Relaxed structures: GeSi7

Biaxial strain was applied to GeSi7 in the (0001) plane. Positive strain is tensile. Indices refer to the conventional cell of the ordered crystal (R3m). On the cubic axes of the simpler crystal in which Si and Ge aren't told apart, (0001) is of the type {111}. The atoms and the rest of the lattice relaxed, so that the only stress is the imposed one.

GeSi7 (R3m), -0.75% biaxial strain in the (0001) plane, relaxed in PBEsol (VASP):
{"group": "R3m", "cell": {"a": 3.834, "c": 37.936}, "sites": [["Ge", "3a", 0, 0, 0.0626], ["Si", "3a", 0, 0, 0.1258], ["Si", "3a", 0, 0, 0.3121], ["Si", "3a", 0, 0, 0.3739], ["Si", "3a", 0, 0, 0.5626], ["Si", "3a", 0, 0, 0.6246], ["Si", "3a", 0, 0, 0.8131], ["Si", "3a", 0, 0, 0.8752]]}

GeSi7 (R3m), -1.5% biaxial strain in the (0001) plane, relaxed in PBEsol (VASP):
{"group": "R3m", "cell": {"a": 3.805, "c": 38.069}, "sites": [["Ge", "3a", 0, 0, 0.9372], ["Si", "3a", 0, 0, 0.1249], ["Si", "3a", 0, 0, 0.1867], ["Si", "3a", 0, 0, 0.3755], ["Si", "3a", 0, 0, 0.4373], ["Si", "3a", 0, 0, 0.6262], ["Si", "3a", 0, 0, 0.6878], ["Si", "3a", 0, 0, 0.8743]]}

GeSi7 (R3m), -2.25% biaxial strain in the (0001) plane, relaxed in PBEsol (VASP):
{"group": "R3m", "cell": {"a": 3.776, "c": 38.206}, "sites": [["Ge", "3a", 0, 0, 0.0629], ["Si", "3a", 0, 0, 0.1255], ["Si", "3a", 0, 0, 0.3123], ["Si", "3a", 0, 0, 0.3737], ["Si", "3a", 0, 0, 0.5629], ["Si", "3a", 0, 0, 0.6244], ["Si", "3a", 0, 0, 0.8134], ["Si", "3a", 0, 0, 0.8749]]}

GeSi7 (R3m), -2.25% biaxial strain in the (0001) plane, other dimensions held, relaxed in PBEsol (VASP):
{"group": "R3m", "cell": {"a": 3.776, "c": 37.81}, "sites": [["Ge", "3a", 0, 0, 0.0628], ["Si", "3a", 0, 0, 0.1256], ["Si", "3a", 0, 0, 0.3122], ["Si", "3a", 0, 0, 0.3738], ["Si", "3a", 0, 0, 0.5628], ["Si", "3a", 0, 0, 0.6245], ["Si", "3a", 0, 0, 0.8133], ["Si", "3a", 0, 0, 0.875]]}
